Relaxed structures: Cd4SSe2Te

In Cd4SSe2Te, one Te atom in 4 was replaced by P, As or Sb. All runs used one cell of 32 atoms, in which the atoms and the lattice relaxed.

P substituting for Te in Cd4SSe2Te (Pm), 1 in 4, relaxed in PBEsol:
32
Lattice="-7.0552 0 -7.5174 7.0646 0 -7.5265 7.0599 -8.4302 -0.0045" pbc="T T T"
Se 4.384 -6.323 -13.797
S 7.93 -8.411 -12.504
Cd 3.403 -4.234 -12.535
Cd -0.057 -4.217 -10.246
Se 4.486 -8.423 -10.123
Se 11.459 -8.398 -10.108
Cd 7.127 -8.196 -10.109
Cd 7.127 -4.45 -10.109
Se 4.486 -4.223 -10.123
Cd 10.473 -6.323 -8.77
Cd -3.344 -2.097 -8.758
Cd 3.716 -2.118 -8.762
Te 0.928 -6.323 -8.713
Cd 3.72 -6.323 -8.747
P 7.988 -6.323 -8.7
Te 0.913 -2.076 -8.729
Cd 7.131 -6.323 -6.358
Se 4.456 -6.323 -6.231
Se -2.65 -2.112 -6.218
Se 4.41 -2.103 -6.223
Cd -0.055 -6.323 -6.096
Cd -0.011 -2.122 -6.077
Cd 7.049 -2.093 -6.082
S 7.924 -8.405 -5.05
S 7.924 -4.24 -5.05
Cd 3.403 -8.417 -5.031
Cd 10.458 -8.412 -5.017
S 0.865 -4.234 -4.977
Cd 3.403 -4.229 -5.031
Cd 6.999 -8.428 -2.729
Se 4.395 -4.247 -2.581
Te 0.908 -2.139 -1.207

As substituting for Te in Cd4SSe2Te (Pm), 1 in 4, relaxed in PBEsol:
32
Lattice="-7.0708 0 -7.5474 7.0852 0 -7.5612 7.078 -8.4274 -0.0069" pbc="T T T"
Se 4.416 -6.321 -13.849
S 7.957 -8.418 -12.583
Cd 3.412 -4.231 -12.602
Cd -0.025 -4.189 -10.261
Se 4.467 -8.423 -10.175
Se 11.519 -8.408 -10.17
Cd 7.099 -8.218 -10.215
Cd 7.099 -4.424 -10.215
Se 4.467 -4.218 -10.175
Cd 3.73 -6.321 -8.782
Cd 10.596 -6.321 -8.82
Cd -3.351 -2.107 -8.795
Cd 3.727 -2.106 -8.802
Te 0.922 -2.032 -8.755
Te 0.933 -6.321 -8.749
As 8.026 -6.321 -8.713
Se 4.445 -6.321 -6.256
Cd 7.113 -6.321 -6.298
Se -2.658 -2.112 -6.253
Se 4.42 -2.102 -6.26
Cd -0.041 -6.321 -6.131
Cd -0.018 -2.108 -6.109
Cd 7.06 -2.106 -6.116
Cd 10.483 -8.41 -5.054
Cd 3.413 -8.422 -5.048
S 7.948 -8.413 -5.047
S 0.872 -4.223 -5.022
Cd 3.413 -4.219 -5.048
S 7.948 -4.228 -5.047
Cd -0.032 -0.024 -2.707
Se 4.434 -4.233 -2.608
Te 0.915 -2.182 -1.201
